Computed properties of Y2ZnNiB2N2 (P-4m2)

Y2ZnNiB2N2 was derived from Y2CoNiB2N2 (P-4m2) by replacing Co by Zn.

The geometry is from r2SCAN (our DFT code, 500 eV cutoff) under symmetry constraints. Values from PBEsol (our DFT code) and the machine-learned potential MACE-MPA-0 follow a separate relaxation.

Computing times, on virtual CPUs of a shared AMD EPYC server
Method | k-points | One run
r2SCAN (our DFT code) | 12×12×6 | 73 s on 1 CPU
PBEsol (our DFT code) | 12×12×6 | 71 s on 1 CPU
HLE17 (VASP) | 12×12×6 | not given
HSE06 (our DFT code) | 10×10×5 | 2.9 min on 6 CPUs
HISS (our DFT code) | 10×10×5 | 71 s on 6 CPUs
MACE-MPA-0 | n/a | under 1 s on 1 CPU
PBEsol+DMFT (w2dynamics) | 14×14×6 | not given
One run is the wall time to compute the 8-atom cell from scratch, at fixed geometry with those k-points, plus any analysis of its bands, orbitals and charges, which differs between methods. DMFT's k-points and times are for primitive cells, which can have fewer atoms, and one run covers its bands and all the iterations of its loop.

The properties listed below are for a state with no moment on Ni. The resistivity is only the part that phonons cause in a perfect, ordered crystal, by the Boltzmann equation with harmonic phonons and no thermal expansion. In tests, half of 74 compounds measured 1.1 to 2 times r2SCAN's value, or 1.2 to 2.1 times PBEsol's, in part from their defects. A quarter measured more, carbides often several times as much, and a few about a third less than was computed. The mean over directions is the inverse of the mean conductivity, and is near a polycrystal's value. The density of states is a broadened average over interpolated bands, and can be 20% or more from the value at the Fermi level itself.

Tetragonal, P-4m2 (No. 115), with a = 3.492 Å, c = 7.745 Å
B 2g (1/2, 0, 0.174)
N 2g (1/2, 0, 0.362)
Zn 1a (0, 0, 0)
Ni 1b (1/2, 1/2, 0)
Y 2g (0, 1/2, 0.335)

Property | r2SCAN | PBEsol | MACE-MPA-0
Formation energy (eV/atom) | −1.095 | −1.064 | −0.980
Volume per atom (Å³) | 11.80 | 11.56 | 11.99
Resistivity from phonons at 300 K (mean over directions), in μΩ cm | 21.3 | 19.6 | n/a
Bulk modulus (GPa) | n/a | 177 | 166
Density of states at E_F (states/eV per atom) | 0.32 | 0.34 | n/a
Shear modulus (GPa) | n/a | 105 | 93
Debye temperature from elasticity (K) | n/a | 597 | 565

It has no band gap in r2SCAN. It has none in HSE06 or HISS either. Dynamical mean-field theory (PBEsol+DMFT in w2dynamics; U = 8.9 eV and J = 0.93 eV on Ni d; a static U of 6 eV on N p) describes the paramagnet at 600 K. Such results depend on U and J, and some true Mott insulators stay metals. The paramagnet is a Fermi liquid. It has a mass enhancement of 1.1 and no large unscreened d moment.

At 0 K, r2SCAN finds no imaginary vibration in a supercell of 256 atoms.